Relaxed structures: YMn2Si

Films of YMn2Si with (11-20) faces were cut to different thicknesses. Each has the bulk's composition, and bare surfaces. Indices refer to the conventional cell of the ordered crystal (R3m). The in-plane lattice was held at the bulk's, and all atoms relaxed.

The (11-20) surface of YMn2Si (R3m), 5.8 Å film, spin-polarized, relaxed in PBEsol (doubtful):
12
Lattice="5.5106 -0.0019 0 -2.682 6.0976 0 0 0 16.8446" pbc="T T F"
Si 1.444 1.885 6.343
Mn 1.442 4.273 6.542
Mn 2.868 0.05 6.564
Y 4.18 2.985 6.641
Y 5.466 0.052 8.422
Mn 2.702 1.178 8.422
Mn 1.54 3.101 8.422
Si -0.045 4.826 8.422
Y 4.18 2.985 10.204
Mn 2.868 0.05 10.281
Mn 1.442 4.273 10.302
Si 1.444 1.885 10.502

The (11-20) surface of YMn2Si (R3m), 7.7 Å film, spin-polarized, relaxed in PBEsol (doubtful):
16
Lattice="5.5106 -0.0019 0 -2.682 6.0976 0 0 0 18.7669" pbc="T T F"
Si 1.418 1.877 6.343
Mn 1.454 4.267 6.539
Mn 2.845 0.05 6.568
Y 4.188 2.984 6.68
Y 5.48 0.021 8.415
Mn 2.745 1.202 8.395
Mn 1.561 3.115 8.412
Si -0.005 4.847 8.439
Si 1.336 1.798 10.328
Mn 2.902 0.066 10.355
Y 4.139 3.07 10.352
Mn 1.404 4.251 10.372
Y 2.847 6.033 12.087
Mn 2.795 1.219 12.228
Mn 1.504 3.099 12.198
Si 0.077 4.926 12.424

The (11-20) surface of YMn2Si (R3m), 9.6 Å film, spin-polarized, relaxed in PBEsol (doubtful):
20
Lattice="5.5106 -0.0019 0 -2.682 6.0976 0 0 0 20.6891" pbc="T T F"
Si 1.417 1.882 6.344
Mn 1.47 4.279 6.536
Mn 2.838 0.052 6.559
Y 4.189 2.97 6.671
Y 5.488 0.027 8.444
Mn 2.741 1.203 8.388
Mn 1.551 3.115 8.419
Si -0.015 4.844 8.422
Mn 2.896 0.049 10.345
Si 1.38 1.814 10.345
Y 4.153 3.037 10.345
Mn 1.431 4.263 10.345
Y 5.488 0.027 12.245
Mn 2.741 1.203 12.301
Mn 1.551 3.115 12.27
Si -0.015 4.844 12.267
Y 4.189 2.97 14.018
Mn 2.838 0.052 14.13
Mn 1.47 4.279 14.153
Si 1.417 1.882 14.345

The (11-20) surface of YMn2Si (R3m), 11.5 Å film, spin-polarized, relaxed in PBEsol:
24
Lattice="5.5106 -0.0019 0 -2.682 6.0976 0 0 0 22.6114" pbc="T T F"
Si 1.429 1.885 6.336
Mn 1.462 4.277 6.543
Mn 2.831 0.04 6.565
Y 4.193 2.983 6.671
Y 5.484 0.031 8.424
Mn 2.741 1.208 8.387
Mn 1.552 3.117 8.413
Si -0.014 4.845 8.43
Mn 2.892 0.049 10.348
Si 1.365 1.81 10.331
Mn 1.432 4.263 10.345
Y 4.164 3.038 10.362
Y 2.823 6.087 12.249
Mn 2.773 1.214 12.266
Mn 1.551 3.098 12.263
Si 0.024 4.859 12.28
Mn 2.893 0.068 14.199
Si 1.327 1.796 14.181
Y 4.143 3.08 14.187
Mn 1.4 4.256 14.225
Y 2.852 6.032 15.941
Mn 1.49 3.088 16.047
Mn 2.803 1.228 16.069
Si 0.088 4.934 16.275
